Relaxed structures: Ge6Si17P

A second P atom was put on Si sites at different distances from the first, in P-doped GeSi3. All runs used one cell of 24 atoms, in which the atoms and the lattice relaxed.

Ge6Si17P (Cm), relaxed in PBE (GPAW):
{"group": "Cm", "cell": {"a": 13.575, "b": 7.84, "c": 11.691, "beta": 125.42}, "sites": [["Ge", "2a", 0.0795, 0, 0.8316], ["Ge", "2a", 0.0804, 0.5, 0.8312], ["Ge", "2a", 0.2488, 0.5, 0.5011], ["Ge", "2a", 0.2498, 0, 0.4993], ["Ge", "2a", 0.2943, 0, 0.9191], ["Ge", "2a", 0.2945, 0.5, 0.9191], ["P", "2a", 0.4202, 0, 0.1737], ["Si", "2a", 0.1235, 0, 0.2463], ["Si", "2a", 0.1241, 0.5, 0.2465], ["Si", "2a", 0.4202, 0.5, 0.1714], ["Si", "2a", 0.4569, 0.5, 0.5755], ["Si", "2a", 0.4583, 0, 0.5786], ["Si", "4b", 0.0005, 0.2512, 0.499], ["Si", "4b", 0.0402, 0.2509, 0.9177], ["Si", "4b", 0.1657, 0.2484, 0.1654], ["Si", "4b", 0.2073, 0.2478, 0.5861], ["Si", "4b", 0.3363, 0.2506, 0.8349], ["Si", "4b", 0.3747, 0.2515, 0.2501]]}

Ge3Si8P (Cm), close pair, relaxed in PBE (GPAW):
{"group": "Cm", "cell": {"a": 13.659, "b": 7.846, "c": 11.625, "beta": 125.59}, "sites": [["Ge", "2a", 0.0798, 0, 0.8338], ["Ge", "2a", 0.0813, 0.5, 0.8323], ["Ge", "2a", 0.25, 0, 0.4994], ["Ge", "2a", 0.2512, 0.5, 0.4986], ["Ge", "2a", 0.2932, 0, 0.9203], ["Ge", "2a", 0.2945, 0.5, 0.9191], ["P", "2a", 0.1294, 0.5, 0.2429], ["P", "2a", 0.4135, 0, 0.1754], ["Si", "2a", 0.1226, 0, 0.2455], ["Si", "2a", 0.4198, 0.5, 0.1728], ["Si", "2a", 0.4579, 0, 0.5784], ["Si", "2a", 0.4588, 0.5, 0.576], ["Si", "4b", 0.0003, 0.2521, 0.4987], ["Si", "4b", 0.04, 0.2522, 0.9191], ["Si", "4b", 0.1691, 0.2496, 0.1688], ["Si", "4b", 0.206, 0.249, 0.5831], ["Si", "4b", 0.3359, 0.2507, 0.8346], ["Si", "4b", 0.3728, 0.2498, 0.2485]]}

Ge3Si8P (P1), middle pair, relaxed in PBE (GPAW):
24
Lattice="3.9508 -6.8046 0.0125 3.9128 6.7827 -0.0074 -3.926 -0.0076 9.3998" pbc="T T T"
Si 1.963 -1.141 1.568
Si 5.908 -1.147 1.576
Si 3.946 -4.555 1.668
P 3.905 2.252 1.691
Si 1.983 -3.408 2.335
Si 0.011 -0.014 2.29
Si 3.937 -0.024 2.294
Si 1.942 3.4 2.363
Si 1.966 -3.442 4.683
Ge -0.01 -0.004 4.682
Ge 3.948 0.005 4.704
P 1.965 3.377 4.705
Si 0.025 -2.308 5.412
Si 3.931 -2.324 5.384
Si 2.005 -5.644 5.52
Si 1.957 1.147 5.497
Ge -0.005 -2.264 7.811
Ge 0.003 4.54 7.801
Si -1.968 1.094 7.863
Si 1.975 1.106 7.877
Si -1.952 -1.119 8.62
Si 1.971 -1.136 8.592
Ge 0.037 -4.56 8.669
Ge -0.01 2.233 8.668

Ge3Si8P (Cm), far pair, relaxed in PBE (GPAW):
{"group": "Cm", "cell": {"a": 13.528, "b": 7.859, "c": 11.626, "beta": 125.48}, "sites": [["Ge", "2a", 0.0793, 0, 0.8306], ["Ge", "2a", 0.0813, 0.5, 0.8318], ["Ge", "2a", 0.2465, 0, 0.4982], ["Ge", "2a", 0.248, 0.5, 0.4997], ["Ge", "2a", 0.2948, 0, 0.9195], ["Ge", "2a", 0.2966, 0.5, 0.921], ["P", "2a", 0.4203, 0, 0.1753], ["P", "2a", 0.4587, 0, 0.5765], ["Si", "2a", 0.1227, 0.5, 0.2444], ["Si", "2a", 0.1238, 0, 0.243], ["Si", "2a", 0.4219, 0.5, 0.1765], ["Si", "2a", 0.4564, 0.5, 0.5754], ["Si", "4b", 0.0008, 0.2501, 0.5002], ["Si", "4b", 0.0392, 0.2497, 0.9153], ["Si", "4b", 0.1657, 0.2512, 0.1644], ["Si", "4b", 0.208, 0.2505, 0.5876], ["Si", "4b", 0.3365, 0.2507, 0.8359], ["Si", "4b", 0.3747, 0.2503, 0.2506]]}
